Relaxed structures: MgCd6ZnSe8

One point defect at a time was put into MgCd6ZnSe8: Cd vacancy; O interstitial. The perfect cell has 32 atoms. Its lattice was held, and the atoms relaxed.

MgCd6ZnSe8 (I-4m2), relaxed in r2SCAN (our DFT code):
{"group": "I-4m2", "cell": {"a": 8.556, "c": 12.1}, "sites": [["Cd", "4f", 0, 0.5, 0.0002], ["Cd", "8h", 0.2497, 0.2503, 0.25], ["Mg", "2b", 0, 0, 0.5], ["Se", "8i", 0, 0.2378, 0.1189], ["Se", "8i", 0, 0.2444, 0.6222], ["Zn", "2a", 0, 0, 0]]}

MgCd6ZnSe8 (I-4m2), relaxed in PBEsol (our DFT code):
{"group": "I-4m2", "cell": {"a": 8.493, "c": 12.011}, "sites": [["Cd", "4f", 0, 0.5, 0.0004], ["Cd", "8h", 0.2494, 0.2506, 0.25], ["Mg", "2b", 0, 0, 0.5], ["Se", "8i", 0, 0.2381, 0.119], ["Se", "8i", 0, 0.2455, 0.6228], ["Zn", "2a", 0, 0, 0]]}

MgCd6ZnSe8 (I-4m2), relaxed in vdW-DF3-opt1 (Quantum ESPRESSO):
{"group": "I-4m2", "cell": {"a": 8.526, "c": 12.057}, "sites": [["Cd", "4f", 0, 0.5, 0.0002], ["Cd", "8h", 0.2495, 0.2505, 0.25], ["Mg", "2b", 0, 0, 0.5], ["Se", "8i", 0, 0.2378, 0.1188], ["Se", "8i", 0, 0.2444, 0.6223], ["Zn", "2a", 0, 0, 0]]}

MgCd6ZnSe8 (I-4m2), relaxed in r2SCAN+D3(BJ)-ATM (our DFT code):
{"group": "I-4m2", "cell": {"a": 8.52, "c": 12.049}, "sites": [["Cd", "4f", 0, 0.5, 0.0003], ["Cd", "8h", 0.2496, 0.2504, 0.25], ["Mg", "2b", 0, 0, 0.5], ["Se", "8i", 0, 0.2377, 0.1188], ["Se", "8i", 0, 0.2443, 0.6221], ["Zn", "2a", 0, 0, 0]]}

A neutral Cd vacancy in MgCd6ZnSe8 (I-4m2), 32-atom cell, spin-polarized, relaxed in r2SCAN (our DFT code):
{"group": "C2", "cell": {"a": 12.1, "b": 12.1, "c": 12.1, "beta": 90.0}, "sites": [["Cd", "2a", 0, 0.7518, 0], ["Cd", "2b", 0, 0.2513, 0.5], ["Cd", "2b", 0, 0.7501, 0.5], ["Cd", "4c", 0.0033, 0.4939, 0.7565], ["Cd", "4c", 0.0043, 0.0054, 0.2462], ["Cd", "4c", 0.2472, 0.4992, 0.9984], ["Cd", "4c", 0.2498, 0.5006, 0.499], ["Mg", "4c", 0.2471, 0.2526, 0.7543], ["Se", "4c", 0.1218, 0.3649, 0.8831], ["Se", "4c", 0.1265, 0.6281, 0.1288], ["Se", "4c", 0.1273, 0.1287, 0.6286], ["Se", "4c", 0.1283, 0.8731, 0.3714], ["Se", "4c", 0.1293, 0.6291, 0.6321], ["Se", "4c", 0.1299, 0.8716, 0.8678], ["Se", "4c", 0.1316, 0.3688, 0.3676], ["Se", "4c", 0.134, 0.1345, 0.1269], ["Zn", "4c", 0.2492, 0.7481, 0.7522]]}

A neutral Cd vacancy in MgCd6ZnSe8 (I-4m2), 32-atom cell, spin-polarized, relaxed in PBEsol (our DFT code):
{"group": "C2", "cell": {"a": 12.011, "b": 12.011, "c": 12.011, "beta": 90.0}, "sites": [["Cd", "2a", 0, 0.7519, 0], ["Cd", "2b", 0, 0.2515, 0.5], ["Cd", "2b", 0, 0.7495, 0.5], ["Cd", "4c", 0.0043, 0.4932, 0.7573], ["Cd", "4c", 0.0049, 0.0058, 0.245], ["Cd", "4c", 0.247, 0.4993, 0.9943], ["Cd", "4c", 0.2499, 0.5007, 0.4998], ["Mg", "4c", 0.2455, 0.2539, 0.756], ["Se", "4c", 0.1164, 0.3621, 0.887], ["Se", "4c", 0.1267, 0.6269, 0.1274], ["Se", "4c", 0.1268, 0.128, 0.6283], ["Se", "4c", 0.1276, 0.8733, 0.3713], ["Se", "4c", 0.1293, 0.6289, 0.6329], ["Se", "4c", 0.1301, 0.1375, 0.1245], ["Se", "4c", 0.1306, 0.8724, 0.8691], ["Se", "4c", 0.1316, 0.3693, 0.3677], ["Zn", "4c", 0.2496, 0.2475, 0.2462]]}

A neutral Cd vacancy in MgCd6ZnSe8 (I-4m2), 32-atom cell, spin-polarized, relaxed in r2SCAN+D3(BJ)-ATM (our DFT code):
{"group": "C2", "cell": {"a": 12.049, "b": 12.049, "c": 12.049, "beta": 90.0}, "sites": [["Cd", "2a", 0, 0.7519, 0], ["Cd", "2b", 0, 0.2515, 0.5], ["Cd", "2b", 0, 0.7499, 0.5], ["Cd", "4c", 0.0037, 0.4932, 0.7573], ["Cd", "4c", 0.0046, 0.0061, 0.2454], ["Cd", "4c", 0.2472, 0.4991, 0.9974], ["Cd", "4c", 0.2498, 0.5006, 0.4993], ["Mg", "4c", 0.2466, 0.2526, 0.755], ["Se", "4c", 0.1201, 0.3629, 0.8852], ["Se", "4c", 0.1266, 0.6279, 0.1286], ["Se", "4c", 0.1274, 0.1287, 0.6287], ["Se", "4c", 0.1283, 0.8731, 0.3707], ["Se", "4c", 0.1294, 0.629, 0.6329], ["Se", "4c", 0.13, 0.8719, 0.868], ["Se", "4c", 0.1317, 0.3689, 0.3675], ["Se", "4c", 0.1324, 0.1363, 0.1249], ["Zn", "4c", 0.2497, 0.7482, 0.753]]}

A neutral O interstitial in MgCd6ZnSe8 (I-4m2), 32-atom cell, relaxed in r2SCAN (our DFT code):
33
Lattice="6.0501 0 6.0501 6.0501 0 -6.0501 0 12.1003 0" pbc="T T T"
Mg 6.024 5.836 -6.024
Se 4.671 1.444 -4.671
O 4.73 6.279 -4.73
Se 4.2 7.899 -4.2
Cd 3.095 0.005 -3.095
Cd 6.121 3.036 -3.101
Cd 6.215 9.153 -3.017
Cd 2.885 5.928 -2.885
Se 1.509 1.421 -1.509
Se 7.563 1.477 -1.513
Se 4.691 4.61 -1.495
Se 7.591 7.444 -1.541
Se 4.606 10.626 -1.511
Se 1.355 7.496 -1.355
Cd 9.067 9.153 -0.165
Zn 0.055 0.011 -0.055
Cd 3.145 2.967 -0.095
Cd 9.151 3.036 -0.071
Zn 6.113 6.059 -0.063
Cd 3.059 9.047 -0.064
Mg 6.101 12.081 -0.051
Se 4.637 1.431 1.414
Se 1.627 4.477 1.408
Se 7.546 4.61 1.359
Se 4.69 7.5 1.36
Se 7.561 10.626 1.444
Se 1.517 10.686 1.374
Cd 6.145 2.967 2.905
Cd 3.137 6.008 2.913
Cd 3.067 0.03 2.983
Cd 6.114 9.047 2.991
Se 4.642 4.477 4.423
Se 4.677 10.686 4.533

A neutral O interstitial in MgCd6ZnSe8 (I-4m2), 32-atom cell, relaxed in PBEsol (our DFT code):
33
Lattice="6.0057 0 6.0057 6.0057 0 -6.0057 0 12.0114 0" pbc="T T T"
Mg 5.959 5.808 -5.959
O 4.654 6.217 -4.654
Se 4.638 1.437 -4.638
Se 4.146 7.864 -4.146
Cd 3.071 0.016 -3.071
Cd 6.081 3.009 -3.079
Cd 6.174 9.09 -3.007
Cd 2.862 5.854 -2.862
Se 1.5 1.42 -1.5
Se 7.518 1.466 -1.512
Se 4.663 4.566 -1.482
Se 7.537 7.399 -1.532
Se 4.565 10.542 -1.514
Se 1.355 7.433 -1.355
Cd 9.013 9.09 -0.169
Zn 0.057 0.013 -0.057
Cd 3.121 2.95 -0.092
Cd 9.085 3.009 -0.075
Zn 6.07 6.02 -0.064
Cd 3.041 8.975 -0.073
Mg 6.056 11.989 -0.05
Se 7.488 4.566 1.342
Se 4.595 1.428 1.41
Se 1.618 4.448 1.405
Se 4.655 7.449 1.351
Se 7.52 10.542 1.441
Se 1.516 10.605 1.353
Cd 6.097 2.95 2.884
Cd 3.112 5.974 2.894
Cd 3.048 0.019 2.958
Cd 6.079 8.975 2.965
Se 4.601 4.448 4.388
Se 4.653 10.605 4.49

A neutral O interstitial in MgCd6ZnSe8 (I-4m2), 32-atom cell, relaxed in vdW-DF3-opt1 (Quantum ESPRESSO):
33
Lattice="6.0286 0 6.0286 6.0286 0 -6.0286 0 12.0571 0" pbc="T T T"
Mg 5.974 5.828 -5.974
Se 4.657 1.446 -4.657
O 4.667 6.214 -4.667
Se 4.153 7.87 -4.153
Cd 3.086 0.008 -3.086
Cd 6.103 3.034 -3.098
Cd 6.206 9.107 -3.032
Cd 2.833 5.883 -2.833
Se 1.506 1.419 -1.506
Se 7.531 1.484 -1.503
Se 4.68 4.596 -1.489
Se 7.571 7.413 -1.542
Se 4.601 10.582 -1.524
Se 1.329 7.479 -1.329
Cd 9.061 9.107 -0.177
Zn 0.056 0.018 -0.056
Cd 3.145 2.953 -0.099
Cd 9.126 3.034 -0.074
Zn 6.093 6.047 -0.065
Cd 3.059 9.022 -0.075
Mg 6.081 12.031 -0.052
Se 7.518 4.596 1.348
Se 4.616 1.415 1.412
Se 1.626 4.468 1.391
Se 4.677 7.481 1.352
Se 7.553 10.582 1.428
Se 1.52 10.654 1.358
Cd 6.127 2.953 2.883
Cd 3.132 5.987 2.896
Cd 3.045 0.031 2.984
Cd 6.103 9.022 2.97
Se 4.637 4.468 4.403
Se 4.671 10.654 4.509

A neutral O interstitial in MgCd6ZnSe8 (I-4m2), 32-atom cell, relaxed in r2SCAN+D3(BJ)-ATM (our DFT code):
33
Lattice="6.0247 0 6.0247 6.0247 0 -6.0247 0 12.0495 0" pbc="T T T"
Mg 5.985 5.813 -5.985
Se 4.654 1.442 -4.654
O 4.689 6.237 -4.689
Se 4.174 7.87 -4.174
Cd 3.085 0.006 -3.085
Cd 6.095 3.027 -3.088
Cd 6.197 9.111 -3.012
Cd 2.863 5.898 -2.863
Se 1.504 1.413 -1.504
Se 7.529 1.473 -1.504
Se 4.672 4.592 -1.486
Se 7.561 7.408 -1.537
Se 4.592 10.581 -1.511
Se 1.338 7.463 -1.338
Cd 9.036 9.111 -0.173
Zn 0.055 0.013 -0.055
Cd 3.133 2.952 -0.096
Cd 9.112 3.027 -0.07
Zn 6.088 6.036 -0.063
Cd 3.049 9.01 -0.071
Mg 6.075 12.029 -0.05
Se 4.616 1.422 1.409
Se 1.621 4.461 1.4
Se 7.511 4.592 1.352
Se 4.674 7.474 1.351
Se 1.514 10.643 1.362
Se 7.536 10.581 1.433
Cd 6.121 2.952 2.891
Cd 3.129 5.985 2.896
Cd 3.051 0.03 2.974
Cd 6.096 9.01 2.976
Se 4.625 4.461 4.404
Se 4.662 10.643 4.511
